Monoclinic Ba3STeSe from first principles

This crystal was modelled from Ba3SSe2 (P-3m1) by making a 1 + 1 superlattice of Se and Te (11-20) planes ({110} on the underlying cubic axes).

The geometry is from HSE06 (VASP, 520 eV cutoff) under symmetry constraints. Single-point runs followed with GLLB-SC (GPAW). Values from r2SCAN (VASP) and the machine-learned potential PET-OMAD-S follow a separate relaxation.

Computing times, on virtual CPUs of a shared Intel Xeon server
Method | k-points | One run
HSE06 (VASP) | 4×2×2 | not given
r2SCAN (VASP) | 5×3×2 | not given
GLLB-SC (GPAW) | 5×3×2 | 4.3 min on 2 CPUs
TASK (GPAW) | 5×3×2 | 7.3 min on 2 CPUs
SOGGA11-X (VASP) | 3×2×1 | not given
PET-OMAD-S | n/a | under 1 s on 1 CPU
One run is the wall time to compute the 12-atom cell from scratch, at fixed geometry with those k-points, plus any analysis of its bands, orbitals and charges, which differs between methods. Semilocal runs correct the energies, forces and stresses of HSE06 (VASP) for a coarse k-mesh, and a single run's time leaves them out.

Spin-orbit coupling is left out of the properties listed below, though the crystal holds Te. The formation energy's elemental references include the S8 molecule. The HSE06 k-mesh is coarse, which can put its gap about 0.05 eV off.

data_Ba3STeSe
_symmetry_space_group_name_H-M 'P2/m'
_symmetry_Int_Tables_number 10
_cell_length_a 8.196
_cell_length_b 4.728
_cell_length_c 11.622
_cell_angle_alpha 90
_cell_angle_beta 90
_cell_angle_gamma 90
loop_
_atom_site_label
_atom_site_fract_x
_atom_site_fract_y
_atom_site_fract_z
S1 0 0 0.5
S2 0.5 0.5 0.5
Te1 0.6672 0 0.1752
Se1 0.1656 0.5 0.1723
Ba1 0 0 0
Ba2 0.5 0.5 0
Ba3 0.326 0 0.3445
Ba4 0.1594 0.5 0.6508

At 0 K, PET-OMAD-S finds no imaginary vibration in a supercell of 48 atoms.

Property | Method and value
Band gap (eV) | HSE06 gives 2.52, r2SCAN gives 2.11, GLLB-SC gives 3.53
Formation energy (eV/atom) | HSE06 gives −2.181, r2SCAN gives −2.279, PET-OMAD-S gives −1.937
Volume per atom (Å³) | HSE06 gives 37.53, r2SCAN gives 37.83, PET-OMAD-S gives 36.26
Bulk modulus (GPa) | PET-OMAD-S gives 37
Harmonic-mean hole mass (m_e) | r2SCAN gives 0.53

In HSE06 the gap is direct in this ordered cell; the valence edge is mainly Te p; the conduction edge is mainly Ba d.